Relaxed structures: TaNbCo6

In TaNbCo6, every Nb atom was replaced by Ti, Mo or W. Each began in the structure of TaNbCo6, and the atoms and the lattice relaxed within its symmetry.

TaNbCo6 (P4/mmm), relaxed in SCAN (GPAW):
{"group": "P4/mmm", "cell": {"a": 3.591, "c": 7.181}, "sites": [["Co", "1c", 0.5, 0.5, 0], ["Co", "1d", 0.5, 0.5, 0.5], ["Co", "4i", 0, 0.5, 0.2497], ["Nb", "1b", 0, 0, 0.5], ["Ta", "1a", 0, 0, 0]]}

TaTiCo6 (P4/mmm), spin-polarized, relaxed in LDA (VASP) (doubtful):
{"group": "P4/mmm", "cell": {"a": 3.531, "c": 7.032}, "sites": [["Co", "1c", 0.5, 0.5, 0], ["Co", "1d", 0.5, 0.5, 0.5], ["Co", "4i", 0, 0.5, 0.2548], ["Ta", "1a", 0, 0, 0], ["Ti", "1b", 0, 0, 0.5]]}

TaMoCo6 (P4/mmm), spin-polarized, relaxed in PBE (GPAW):
{"group": "P4/mmm", "cell": {"a": 3.615, "c": 7.234}, "sites": [["Co", "1c", 0.5, 0.5, 0], ["Co", "1d", 0.5, 0.5, 0.5], ["Co", "4i", 0, 0.5, 0.2568], ["Mo", "1b", 0, 0, 0.5], ["Ta", "1a", 0, 0, 0]]}

TaMoCo6 (P4/mmm), spin-polarized, relaxed in LDA (VASP) (doubtful):
{"group": "P4/mmm", "cell": {"a": 3.535, "c": 7.074}, "sites": [["Co", "1c", 0.5, 0.5, 0], ["Co", "1d", 0.5, 0.5, 0.5], ["Co", "4i", 0, 0.5, 0.2567], ["Mo", "1b", 0, 0, 0.5], ["Ta", "1a", 0, 0, 0]]}

TaWCo6 (P4/mmm), spin-polarized, relaxed in PBE (GPAW):
{"group": "P4/mmm", "cell": {"a": 3.619, "c": 7.239}, "sites": [["Co", "1c", 0.5, 0.5, 0], ["Co", "1d", 0.5, 0.5, 0.5], ["Co", "4i", 0, 0.5, 0.2562], ["Ta", "1a", 0, 0, 0], ["W", "1b", 0, 0, 0.5]]}

TaWCo6 (P4/mmm), spin-polarized, relaxed in LDA (VASP) (doubtful):
{"group": "P4/mmm", "cell": {"a": 3.539, "c": 7.079}, "sites": [["Co", "1c", 0.5, 0.5, 0], ["Co", "1d", 0.5, 0.5, 0.5], ["Co", "4i", 0, 0.5, 0.2561], ["Ta", "1a", 0, 0, 0], ["W", "1b", 0, 0, 0.5]]}

TaWCo6 (P4/mmm), spin-polarized, relaxed in SCAN (GPAW) (doubtful):
{"group": "P4/mmm", "cell": {"a": 3.578, "c": 7.145}, "sites": [["Co", "1c", 0.5, 0.5, 0], ["Co", "1d", 0.5, 0.5, 0.5], ["Co", "4i", 0, 0.5, 0.2561], ["Ta", "1a", 0, 0, 0], ["W", "1b", 0, 0, 0.5]]}
